TiSn3S4Te4 (C2)

The starting structure is that of SnS2 (Fd-3m), with 1/2 of the S replaced by Te and 1/4 of the Sn replaced by Ti in one ordered arrangement.

r2SCAN: meta-GGA DFT (VASP), gave the structure
HSE06: hybrid DFT (VASP), at the r2SCAN geometry
PBEsol: plane-wave DFT (VASP), relaxed for itself
PET-MAD-S 1.6: machine-learned potential, relaxed for itself

Computing times, on virtual CPUs of a shared AMD EPYC server
Method | k-points | One run
r2SCAN (VASP) | 5×5×5 | not given
r2SCAN (GPAW) | 5×5×5 | 9.3 min on 8 CPUs
PBEsol (VASP) | 5×5×5 | not given
OFR2 (VASP) | 5×5×5 | not given
SCAN (VASP) | 5×5×5 | not given
HSE06 (VASP) | 6×6×6 | not given
PET-MAD-S 1.6 | n/a | under 1 s on 1 CPU
PBEsol+DMFT (w2dynamics) | 6×6×6 | not given
One run is the wall time to compute the 12-atom cell from scratch, at fixed geometry with those k-points, plus any analysis of its bands, orbitals and charges, which differs between methods. HSE06 (VASP) takes its exact exchange from every second k-point along each axis. DMFT's k-points and times are for primitive cells, which can have fewer atoms, and one run covers its bands and all the iterations of its loop.

The formation energy's elemental references include the S8 molecule. HSE06 tends to make a metal's bands too wide and its moments too large, so a GGA is often nearer to measurement. The density of states is a broadened average over interpolated bands, and can be 20% or more from the value at the Fermi level itself. The k-mesh alone can make changes of about 3% in the density of states, so its trend here is hardly resolved.

data_TiSn3S4Te4
_symmetry_space_group_name_H-M 'C2'
_symmetry_Int_Tables_number 5
_cell_length_a 12.927
_cell_length_b 7.799
_cell_length_c 7.721
_cell_angle_alpha 90
_cell_angle_beta 120.37
_cell_angle_gamma 90
loop_
_atom_site_label
_atom_site_fract_x
_atom_site_fract_y
_atom_site_fract_z
S1 0.0157 0.6061 0.2745
S2 0.2187 0.3838 0.6966
Ti1 0 0.4082 0.5
Sn1 0.2489 0.1223 0.5054
Sn2 0 0.3884 0
Te1 0.2635 0.3722 0.2242
Te2 0.0152 0.1173 0.742

Property | r2SCAN | HSE06 | PBEsol | PET-MAD-S 1.6
Formation energy (eV/atom) | −0.484 | n/a | −0.429 | −0.526
Volume per atom (Å³) | 27.99 | n/a | 26.69 | 27.66
Bulk modulus (GPa) | n/a | n/a | n/a | 36
Density of states within 0.4 eV of E_F (states/eV per atom) | 0.35 | 0.24 | 0.41 | n/a

It has no band gap in r2SCAN. It has none in HSE06 either. Dynamical mean-field theory (PBEsol+DMFT in w2dynamics; U = 3.7 eV and J = 0.57 eV on Ti d; a static U of 3 eV on S p and 2 eV on Te p) describes the paramagnet at 600 K. Such results depend on U and J, and some true Mott insulators stay metals. The paramagnet is a Fermi liquid. It has a mass enhancement of 1.0 and no large unscreened d moment.

At 0 K, PET-MAD-S 1.6 finds no imaginary vibration at the zone centre.